Relaxed structures: Ti3C2Si

In Ti3C2Si, every Si atom was replaced by Al, Ge or Ta. Each began in the structure of Ti3C2Si, and the atoms and the lattice relaxed within its symmetry.

Ti3C2Ge (P63/mmc), relaxed in r2SCAN (VASP):
{"group": "P6_3/mmc", "cell": {"a": 3.094, "c": 17.81}, "sites": [["C", "4f", "1/3", "2/3", 0.072], ["Ge", "2b", 0, 0, 0.25], ["Ti", "2a", 0, 0, 0], ["Ti", "4f", "1/3", "2/3", 0.633]]}
